Relaxed structures: Pd3Se2

Hydrostatic pressure was applied to Pd3Se2. The atoms and the lattice relaxed at each pressure.

Pd3Se2 (R32), at 2.5 GPa, relaxed in r2SCAN:
{"group": "R32", "cell": {"a": 6.411, "c": 7.777}, "sites": [["Pd", "9d", 0, 0.2497, 0], ["Se", "6c", 0, 0, 0.2563]]}

Pd3Se2 (R32), at 2.5 GPa, relaxed in PBEsol:
{"group": "R32", "cell": {"a": 6.35, "c": 7.701}, "sites": [["Pd", "9d", 0, 0.2499, 0], ["Se", "6c", 0, 0, 0.2581]]}

Pd3Se2 (R32), at 2.5 GPa, relaxed in HSE06:
{"group": "R32", "cell": {"a": 6.396, "c": 7.761}, "sites": [["Pd", "9d", 0, 0.2506, 0], ["Se", "6c", 0, 0, 0.2514]]}

Pd3Se2 (R32), at 2.5 GPa, relaxed in HSEsol:
{"group": "R32", "cell": {"a": 6.331, "c": 7.67}, "sites": [["Pd", "9d", 0, 0.2502, 0], ["Se", "6c", 0, 0, 0.2536]]}

Pd3Se2 (R32), at 5 GPa, relaxed in r2SCAN:
{"group": "R32", "cell": {"a": 6.371, "c": 7.708}, "sites": [["Pd", "9d", 0, 0.2493, 0], ["Se", "6c", 0, 0, 0.2591]]}

Pd3Se2 (R32), at 5 GPa, relaxed in PBEsol:
{"group": "R32", "cell": {"a": 6.315, "c": 7.636}, "sites": [["Pd", "9d", 0, 0.2494, 0], ["Se", "6c", 0, 0, 0.2608]]}

Pd3Se2 (R32), at 5 GPa, relaxed in HSE06:
{"group": "R32", "cell": {"a": 6.355, "c": 7.692}, "sites": [["Pd", "9d", 0, 0.2502, 0], ["Se", "6c", 0, 0, 0.2543]]}

Pd3Se2 (R32), at 5 GPa, relaxed in HSEsol:
{"group": "R32", "cell": {"a": 6.295, "c": 7.61}, "sites": [["Pd", "9d", 0, 0.2499, 0], ["Se", "6c", 0, 0, 0.2562]]}

Pd3Se2 (R32), at 7.5 GPa, relaxed in r2SCAN:
{"group": "R32", "cell": {"a": 6.336, "c": 7.645}, "sites": [["Pd", "9d", 0, 0.2489, 0], ["Se", "6c", 0, 0, 0.2616]]}

Pd3Se2 (R32), at 7.5 GPa, relaxed in PBEsol:
{"group": "R32", "cell": {"a": 6.283, "c": 7.575}, "sites": [["Pd", "9d", 0, 0.2489, 0], ["Se", "6c", 0, 0, 0.2634]]}

Pd3Se2 (R32), at 7.5 GPa, relaxed in HSE06:
{"group": "R32", "cell": {"a": 6.319, "c": 7.631}, "sites": [["Pd", "9d", 0, 0.2499, 0], ["Se", "6c", 0, 0, 0.2569]]}

Pd3Se2 (R32), at 7.5 GPa, relaxed in HSEsol:
{"group": "R32", "cell": {"a": 6.262, "c": 7.554}, "sites": [["Pd", "9d", 0, 0.2495, 0], ["Se", "6c", 0, 0, 0.2586]]}

Pd3Se2 (R32), at 10 GPa, relaxed in r2SCAN:
{"group": "R32", "cell": {"a": 6.305, "c": 7.588}, "sites": [["Pd", "9d", 0, 0.2484, 0], ["Se", "6c", 0, 0, 0.264]]}

Pd3Se2 (R32), at 10 GPa, relaxed in PBEsol:
{"group": "R32", "cell": {"a": 6.254, "c": 7.52}, "sites": [["Pd", "9d", 0, 0.2485, 0], ["Se", "6c", 0, 0, 0.2657]]}

Pd3Se2 (R32), at 10 GPa, relaxed in HSE06:
{"group": "R32", "cell": {"a": 6.286, "c": 7.575}, "sites": [["Pd", "9d", 0, 0.2495, 0], ["Se", "6c", 0, 0, 0.2593]]}

Pd3Se2 (R32), at 10 GPa, relaxed in HSEsol:
{"group": "R32", "cell": {"a": 6.233, "c": 7.504}, "sites": [["Pd", "9d", 0, 0.2492, 0], ["Se", "6c", 0, 0, 0.2608]]}
